Crystal record: InGa3P2Sb2 (Cmm2)

This crystal was derived from InAl3P2Sb2 (Cmm2; itself made from AlP by substitution) by replacing Al by Ga.

How was it computed?
r2SCAN: meta-GGA DFT (VASP), gave the structure
HSE06: hybrid DFT (VASP), at the r2SCAN geometry
PBEsol: plane-wave DFT (VASP), relaxed for itself

Computing times, on virtual CPUs of a shared AMD EPYC server
Method | k-points | One run
r2SCAN (VASP) | 6×6×6 | 3.2 min on 4 CPUs
PBEsol (VASP) | 6×6×6 | 4.9 min on 1 CPU
r2SCAN+D3(BJ) (VASP) | 6×6×6 | 4.9 min on 4 CPUs
HSE06 (VASP) | 4×4×4 | 23 min on 16 CPUs
B3PW91 (VASP) | 3×3×3 | 4 min on 16 CPUs
One run is the wall time to compute the 8-atom cell from scratch, at fixed geometry with those k-points, plus any analysis of its bands, orbitals and charges, which differs between methods. Semilocal runs correct the energies, forces and stresses of B3PW91 (VASP) for a coarse k-mesh, and a single run's time leaves them out.

Spin-orbit coupling is left out of the properties listed below, though the crystal holds Sb. The formation energy's elemental references include orthorhombic P.

Where are the atoms?
data_InGa3P2Sb2
_symmetry_space_group_name_H-M 'Cmm2'
_symmetry_Int_Tables_number 35
_cell_length_a 8.311
_cell_length_b 8.365
_cell_length_c 5.923
_cell_angle_alpha 90
_cell_angle_beta 90
_cell_angle_gamma 90
loop_
_atom_site_label
_atom_site_fract_x
_atom_site_fract_y
_atom_site_fract_z
Ga1 0 0 0.9741
Ga2 0.25 0.25 0.5249
P1 0 0.2395 0.7421
In1 0 0.5 0.972
Sb1 0.2421 0 0.26

What does the calculation predict?
Property | Method and value
Band gap (eV) | r2SCAN gives 0.18, HSE06 gives 0.52, PBEsol gives 0.00
Formation energy (eV/atom) | r2SCAN gives −0.268, PBEsol gives −0.151
Volume per atom (Å³) | r2SCAN gives 25.74, PBEsol gives 25.46
Bulk modulus (GPa) | r2SCAN gives 63, PBEsol gives 60

The r2SCAN gap is so narrow that the bands may be crossed or inverted. The hybrid B3PW91 in the program VASP disagrees on the band gap, giving 0.79 eV.

What is known of its stability?
At 0 K, PBEsol finds no imaginary vibration at the zone centre.